Relaxed structures: ZnSn3O4

In ZnSn3O4 at 4.5 GPa, every Zn atom was replaced by Mg, Cu or Ge. Each began in the structure of ZnSn3O4, and the atoms and the lattice relaxed at 4.5 GPa within its symmetry.

ZnSn3O4 (Pmm2), at 4.5 GPa, relaxed in PBE+D3(BJ) (VASP):
{"group": "Pmm2", "cell": {"a": 3.754, "b": 7.606, "c": 4.324}, "sites": [["O", "1a", 0, 0, 0.9744], ["O", "1b", 0, 0.5, 0.0003], ["O", "2h", 0.5, 0.2516, 0.9876], ["Sn", "1d", 0.5, 0.5, 0.727], ["Sn", "2g", 0, 0.2462, 0.2507], ["Zn", "1c", 0.5, 0, 0.8216]]}

MgSn3O4 (Pmm2), at 4.5 GPa, relaxed in PBE+D3(BJ) (VASP):
{"group": "Pmm2", "cell": {"a": 3.728, "b": 7.645, "c": 4.355}, "sites": [["Mg", "1c", 0.5, 0, 0.8402], ["O", "1a", 0, 0, 0.9874], ["O", "1b", 0, 0.5, 0.9981], ["O", "2h", 0.5, 0.2512, 0.9793], ["Sn", "1d", 0.5, 0.5, 0.7248], ["Sn", "2g", 0, 0.2481, 0.2454]]}

CuSn3O4 (Pmm2), at 4.5 GPa, spin-polarized, relaxed in PBE+D3(BJ) (VASP):
{"group": "Pmm2", "cell": {"a": 3.875, "b": 7.37, "c": 4.272}, "sites": [["Cu", "1c", 0.5, 0, 0.874], ["O", "1a", 0, 0, 0.9484], ["O", "1b", 0, 0.5, 0.9756], ["O", "2h", 0.5, 0.2525, 0.9937], ["Sn", "1d", 0.5, 0.5, 0.7145], ["Sn", "2g", 0, 0.2477, 0.25]]}

GeSn3O4 (Pmm2), at 4.5 GPa, relaxed in PBE+D3(BJ) (VASP):
{"group": "Pmm2", "cell": {"a": 3.821, "b": 7.247, "c": 4.385}, "sites": [["Ge", "1c", 0.5, 0, 0.7628], ["O", "1a", 0, 0, 0.966], ["O", "1b", 0, 0.5, 0.9972], ["O", "2h", 0.5, 0.2373, 0.0035], ["Sn", "1d", 0.5, 0.5, 0.7353], ["Sn", "2g", 0, 0.2421, 0.2658]]}
